Crystal record: Hf2TaNb2CN4 (Cm)

This crystal was derived from Hf2Nb3CN4 (Cm; itself made from NbN by substitution) by replacing 33.3% of the Nb by Ta in an ordered pattern.

How was it computed?
PBEsol: plane-wave DFT (VASP), gave the structure
PET-OMat-S: machine-learned potential, relaxed for itself

Computing times, on virtual CPUs of a shared server
Method | k-points | One run
PBEsol (VASP) | 10×10×10 | 3.6 min on 8 CPUs
SCAN (VASP) | 10×10×10 | 5.3 min on 16 CPUs
PET-OMat-S | n/a | under 1 s on 1 CPU
One run is the wall time to compute the 10-atom cell from scratch, at fixed geometry with those k-points, plus any analysis of its bands, orbitals and charges, which differs between methods.

A machine-learned potential finds that this structure, once disturbed, distorts and gains at least 7 meV per atom. The formation energy's elemental references include diamond-cubic C. The density of states is a broadened average over interpolated bands, and can be 20% or more from the value at the Fermi level itself.

Where are the atoms?
The crystal is monoclinic (Cm). Its primitive cell in extended XYZ format, in Å:
10
Lattice="0 -3.133 0 -2.5611 1.5665 -4.5484 5.1568 1.5665 -4.536" pbc="T T T"
C -2.528 -1.567 -4.526
N 2.574 1.567 -6.368
N 2.608 0 -3.648
N 0.025 0 -5.452
N -0.045 -1.567 -2.71
Ta -1.248 0 -3.749
Nb 1.274 -1.567 -4.427
Nb 1.274 0 -1.85
Hf 3.906 0 -5.451
Hf 1.279 0 -7.246

What does the calculation predict?
Property | PBEsol | PET-OMat-S
Formation energy (eV/atom) | −1.393 | −1.226
Volume per atom (Å³) | 10.99 | 11.44
Bulk modulus (GPa) | n/a | 263
Density of states within 0.4 eV of E_F (states/eV per atom) | 0.35 | n/a

It has no band gap in PBEsol.

What is known of its stability?
At 0 K, PET-OMat-S finds it unstable, with imaginary vibration in a supercell of 80 atoms (down to 88i cm⁻¹).